Relaxed structures: AuSb2

In AuSb2, one Sb atom in 16 was replaced by Ge, As or Bi. All runs used one cell of 24 atoms, in which the atoms and the lattice relaxed.

Ge substituting for Sb in AuSb2 (Pa-3), 1 in 16, relaxed in PBE (VASP):
{"group": "R3", "cell": {"a": 9.506, "c": 23.539}, "sites": [["Au", "3a", 0, 0, 0.0002], ["Au", "3a", 0, 0, 0.5009], ["Au", "9b", 0.0123, 0.5058, 0.9995], ["Au", "9b", 0.167, 0.8328, 0.8331], ["Ge", "3a", 0, 0, 0.3111], ["Sb", "3a", 0, 0, 0.1926], ["Sb", "3a", 0, 0, 0.6855], ["Sb", "3a", 0, 0, 0.8094], ["Sb", "9b", 0, 0.251, 0.0626], ["Sb", "9b", 0.0009, 0.2517, 0.5638], ["Sb", "9b", 0.0028, 0.7505, 0.9374], ["Sb", "9b", 0.0856, 0.6677, 0.1036]]}

As substituting for Sb in AuSb2 (Pa-3), 1 in 16, relaxed in PBE (VASP):
{"group": "R3", "cell": {"a": 9.537, "c": 23.45}, "sites": [["As", "3a", 0, 0, 0.3114], ["Au", "3a", 0, 0, 0.0001], ["Au", "3a", 0, 0, 0.5002], ["Au", "9b", 0.0103, 0.5045, 0.9993], ["Au", "9b", 0.1672, 0.8325, 0.8335], ["Sb", "3a", 0, 0, 0.1949], ["Sb", "3a", 0, 0, 0.6847], ["Sb", "3a", 0, 0, 0.8098], ["Sb", "9b", 0.0008, 0.251, 0.0627], ["Sb", "9b", 0.0008, 0.7501, 0.9375], ["Sb", "9b", 0.0014, 0.2508, 0.563], ["Sb", "9b", 0.0844, 0.6674, 0.1037]]}

Bi substituting for Sb in AuSb2 (Pa-3), 1 in 16, relaxed in PBE (VASP):
{"group": "R3", "cell": {"a": 9.643, "c": 23.39}, "sites": [["Au", "3a", 0, 0, 0.0004], ["Au", "3a", 0, 0, 0.5003], ["Au", "9b", 0.0083, 0.5046, 0.9995], ["Au", "9b", 0.1668, 0.3339, 0.8335], ["Bi", "3a", 0, 0, 0.6876], ["Sb", "3a", 0, 0, 0.1852], ["Sb", "3a", 0, 0, 0.3093], ["Sb", "3a", 0, 0, 0.8158], ["Sb", "9b", 0.0014, 0.7503, 0.5627], ["Sb", "9b", 0.0023, 0.7504, 0.0625], ["Sb", "9b", 0.0841, 0.4163, 0.1043], ["Sb", "9b", 0.0843, 0.4156, 0.6045]]}
